Computed properties of MgAuAl (F-43m)

This crystal was modelled from LuAuSn (F-43m) by replacing Sn by Al, then replacing Lu by Mg.

VASP relaxed the cell in PBE, with PBE PAW potentials (Mg, Al, Au), a 500 eV cutoff, Gaussian smearing of 0.1 eV. A copy was also relaxed with the machine-learned potential MACE-MPA-0 and r2SCAN (VASP).

Computing times, on virtual CPUs of a shared server
Method | k-points | Work | Runs | Total CPU time
PBE (VASP) | 10×10×10 | 6 cells of 3 atoms, relaxed, with phonons | 65 | 8.4 h
r2SCAN (VASP) | 10×10×10 | 6 cells of 3 atoms, relaxed, some with phonons | 35 | 19 h
MACE-MPA-0 | n/a | 6 cells of 3 atoms, relaxed, some with phonons and elastic constants | 80 | 0.9 min
This crystal was computed as one of a series. A total includes any relaxation, mostly from another method's geometry, and further runs for band edges, spin states, other properties or references, whose cells and meshes can differ.

The density of states is a broadened average over interpolated bands, and can be 20% or more from the value at the Fermi level itself. The Fermi velocity is from interpolated bands, which at times puts it 10 to 20% too low.

The crystal is cubic (F-43m). Its primitive cell in POSCAR format:
MgAuAl
1.0
0 3.1193 3.1193
3.1193 0 3.1193
3.1193 3.1193 0
Al Mg Au
1 1 1
Direct
0 0 0
0.5 0.5 0.5
0.25 0.25 0.25

At 0 K, PBE finds no imaginary vibration at the zone centre.

Property | PBE | MACE-MPA-0 | r2SCAN
Formation energy (eV/atom) | −0.441 | −0.408 | n/a
Volume per atom (Å³) | 20.23 | 20.24 | 19.68
Bulk modulus (GPa) | n/a | 66 | n/a
Density of states at E_F (states/eV per atom) | 0.41 | n/a | 0.38
Highest phonon at Γ (cm⁻¹) | 253 | 245 | 268
Mean Fermi velocity (10⁵ m/s) | 10.1 | n/a | 10.6

It has no band gap in PBE, and the states at the Fermi level are mainly Au p, Al p and Au d.